Relaxed structures: InGa3Se4

In InGa3Se4, one Se atom in 16 (site 3 of 4) was replaced by Cl, As or Sb. All runs used one cell of 32 atoms, in which the atoms and the lattice relaxed.

InGa3Se4 (Imm2), relaxed in r2SCAN+D3(BJ):
{"group": "Imm2", "cell": {"a": 3.811, "b": 32.58, "c": 6.617}, "sites": [["Ga", "4d", 0, 0.0373, 0.0004], ["Ga", "4d", 0, 0.2944, 0.3361], ["Ga", "4d", 0, 0.4627, 0.9998], ["In", "4d", 0, 0.2142, 0.3312], ["Se", "4d", 0, 0.0719, 0.3334], ["Se", "4d", 0, 0.1719, 0.6723], ["Se", "4d", 0, 0.3288, 0.6604], ["Se", "4d", 0, 0.4282, 0.3332]]}

InGa3Se4 (Imm2), relaxed in rVV10:
{"group": "Imm2", "cell": {"a": 3.906, "b": 32.365, "c": 6.782}, "sites": [["Ga", "4d", 0, 0.0383, 0.0008], ["Ga", "4d", 0, 0.2953, 0.3358], ["Ga", "4d", 0, 0.4617, 0.9999], ["In", "4d", 0, 0.213, 0.3311], ["Se", "4d", 0, 0.0739, 0.3337], ["Se", "4d", 0, 0.17, 0.6724], ["Se", "4d", 0, 0.3308, 0.6597], ["Se", "4d", 0, 0.4263, 0.3333]]}

Cl substituting for Se (site 3 of 4) in InGa3Se4 (Imm2), 1 in 16, relaxed in r2SCAN+D3(BJ):
32
Lattice="-7.6346 -0.0002 0.0001 -3.8174 0.0258 6.5947 1.9091 16.3029 3.3583" pbc="T T T"
In -3.818 7.162 1.673
Se -7.636 2.342 2.199
Se -3.817 2.353 2.202
In 0 6.982 2.181
Ga 0.001 9.604 2.272
Ga -3.817 9.659 2.375
Ga -5.723 1.22 3.296
Ga -1.911 1.22 3.299
Ga -5.726 15.082 3.371
Ga -1.908 15.09 3.37
Se -7.634 5.558 4.42
Cl -3.819 5.748 4.367
Se -7.634 10.732 4.405
Se -3.816 10.678 4.551
Se -9.549 2.362 5.491
Se -5.721 2.361 5.489
Ga -5.798 6.701 5.532
Ga -1.838 6.701 5.531
In -5.805 9.302 5.616
In -1.827 9.302 5.618
Se -5.726 13.961 5.573
Se -1.908 13.961 5.569
Ga -7.635 1.248 6.598
Ga -3.817 1.236 6.596
Ga -7.635 15.091 6.666
Ga -3.816 15.092 6.663
Se -9.579 5.534 7.657
Se -5.691 5.535 7.657
Se -9.537 10.748 7.833
Se -5.732 10.747 7.832
Se -7.633 13.979 8.874
Se -3.818 13.983 8.87

Cl substituting for Se (site 3 of 4) in InGa3Se4 (Imm2), 1 in 16, relaxed in rVV10:
32
Lattice="-7.8787 0.0007 -0.0001 -3.9393 0.0175 6.7672 1.9683 16.1598 3.4252" pbc="T T T"
In -3.939 6.96 2.012
Se -7.88 2.379 2.244
In -0.001 6.872 2.232
Se -3.938 2.394 2.252
Ga -0.002 9.547 2.319
Ga -3.941 9.607 2.377
Ga -5.906 1.244 3.365
Ga -1.973 1.24 3.369
Ga -5.911 14.913 3.42
Ga -1.971 14.925 3.419
Se -7.879 5.422 4.532
Cl -3.94 5.662 4.534
Se 0 10.73 4.492
Se -3.941 10.627 4.621
Se -9.856 2.393 5.622
Se -5.901 2.394 5.62
Ga -6.03 6.614 5.677
Ga -1.849 6.615 5.676
In -5.99 9.28 5.725
In -1.892 9.282 5.725
Se -5.909 13.772 5.681
Se -1.973 13.772 5.676
Ga -7.878 1.27 6.755
Ga -3.939 1.252 6.752
Ga -7.882 14.916 6.797
Ga -3.939 14.922 6.795
Se -9.861 5.429 7.864
Se -5.898 5.426 7.865
Se -9.849 10.706 8.02
Se -5.911 10.704 8.02
Se -7.878 13.793 9.068
Se -3.943 13.796 9.061

As substituting for Se (site 3 of 4) in InGa3Se4 (Imm2), 1 in 16, relaxed in r2SCAN+D3(BJ):
32
Lattice="-7.6702 0.0018 -0.0001 -3.835 0.001 6.6633 1.914 15.9032 3.3319" pbc="T T T"
Se -7.667 2.354 2.222
Se -3.832 2.353 2.225
In -0.005 6.762 2.209
Ga -3.84 9.364 2.227
Ga -0.006 9.375 2.24
In -3.839 6.748 2.291
Ga -5.75 1.247 3.332
Ga -1.914 1.245 3.331
Ga -5.754 14.713 3.335
Ga -1.917 14.713 3.334
Se -7.675 10.476 4.402
Se -3.84 10.465 4.394
As -3.841 5.357 4.46
Se -7.675 5.47 4.5
Se -5.745 2.352 5.55
Ga -5.682 6.441 5.536
Ga -1.998 6.439 5.535
In -5.759 9.07 5.539
In -1.922 9.068 5.538
Se -9.588 2.35 5.55
Se -5.753 13.605 5.553
Se -1.919 13.604 5.552
Ga -3.832 1.247 6.668
Ga -7.665 1.252 6.666
Ga -7.671 14.713 6.664
Ga -3.836 14.713 6.665
Se -9.579 5.437 7.732
Se -5.771 5.434 7.732
Se -9.595 10.458 7.806
Se -5.755 10.46 7.807
Se -7.671 13.61 8.885
Se -3.836 13.605 8.885

As substituting for Se (site 3 of 4) in InGa3Se4 (Imm2), 1 in 16, relaxed in rVV10:
32
Lattice="-7.8567 0.0053 -0.0002 -3.9282 0.0049 6.8266 1.9533 15.8904 3.4186" pbc="T T T"
Se -7.852 2.404 2.277
Se -3.924 2.397 2.28
In -0.009 6.741 2.267
Ga -3.937 9.389 2.286
Ga -0.009 9.408 2.297
In -3.936 6.721 2.36
Ga -5.89 1.267 3.412
Ga -1.959 1.264 3.411
Ga -5.902 14.669 3.424
Ga -1.972 14.667 3.423
Se -3.936 10.523 4.502
Se -0.008 10.53 4.511
As -3.939 5.284 4.571
Se -7.866 5.433 4.613
Se -9.82 2.394 5.686
Se -5.882 2.395 5.685
Ga -5.813 6.423 5.665
Ga -2.061 6.418 5.664
In -5.903 9.105 5.679
In -1.972 9.101 5.677
Se -5.901 13.535 5.696
Se -1.974 13.534 5.695
Ga -7.851 1.275 6.831
Ga -3.925 1.266 6.834
Ga -7.865 14.671 6.832
Ga -3.937 14.669 6.833
Se -9.816 5.405 7.921
Se -5.915 5.401 7.922
Se -9.831 10.519 8.001
Se -5.898 10.518 8.002
Se -7.866 13.547 9.109
Se -3.937 13.54 9.108

Sb substituting for Se (site 3 of 4) in InGa3Se4 (Imm2), 1 in 16, relaxed in r2SCAN+D3(BJ):
32
Lattice="-7.7198 -0.0006 0.0021 -3.8617 -0.0022 6.6564 1.9302 16.085 3.3225" pbc="T T T"
Se -7.719 2.332 2.219
Se -3.86 2.307 2.212
In -3.864 6.924 2.247
In -0.002 6.884 2.208
Ga -3.862 9.53 2.221
Ga -0.001 9.503 2.239
Ga -5.794 1.214 3.322
Ga -1.925 1.216 3.32
Ga -1.926 14.847 3.316
Ga -5.788 14.86 3.321
Se -7.722 10.608 4.401
Se -3.861 10.602 4.401
Sb -3.861 5.241 4.453
Se -7.722 5.583 4.507
Se -9.648 2.306 5.55
Se -5.793 2.308 5.548
Ga -5.765 6.584 5.538
Ga -1.957 6.586 5.54
In -5.795 9.208 5.534
In -1.927 9.209 5.536
Se -5.788 13.755 5.54
Se -1.928 13.756 5.541
Ga -7.716 14.861 6.645
Ga -3.86 14.86 6.645
Ga -7.719 1.198 6.652
Ga -3.861 1.213 6.659
Se -9.634 5.552 7.743
Se -5.817 5.557 7.74
Se -9.665 10.6 7.806
Se -5.783 10.598 7.804
Se -7.722 13.757 8.865
Se -3.856 13.752 8.865

Sb substituting for Se (site 3 of 4) in InGa3Se4 (Imm2), 1 in 16, relaxed in rVV10:
32
Lattice="-7.9045 -0.0013 0.002 -3.954 -0.0035 6.821 1.9779 16.0586 3.4025" pbc="T T T"
Se -7.904 2.38 2.277
Se -3.953 2.352 2.269
In -3.954 6.886 2.306
In -0.002 6.851 2.259
Ga -3.953 9.545 2.275
Ga -0.001 9.523 2.292
Ga -5.934 1.231 3.405
Ga -1.97 1.233 3.403
Ga -5.925 14.799 3.405
Ga -1.97 14.784 3.4
Se -3.954 10.643 4.507
Se -0.002 10.66 4.501
Sb -3.953 5.171 4.561
Se -7.906 5.525 4.612
Se -9.878 2.343 5.69
Se -5.932 2.345 5.689
Ga -5.896 6.555 5.664
Ga -2.01 6.556 5.665
In -5.937 9.233 5.671
In -1.969 9.234 5.671
Se -5.924 13.668 5.677
Se -1.973 13.669 5.679
Ga -7.904 1.212 6.822
Ga -3.953 1.228 6.83
Ga -7.9 14.8 6.808
Ga -3.95 14.8 6.808
Se -9.863 5.5 7.926
Se -5.954 5.503 7.924
Se -9.895 10.644 7.998
Se -5.921 10.643 7.997
Se -7.906 13.673 9.083
Se -3.945 13.669 9.082
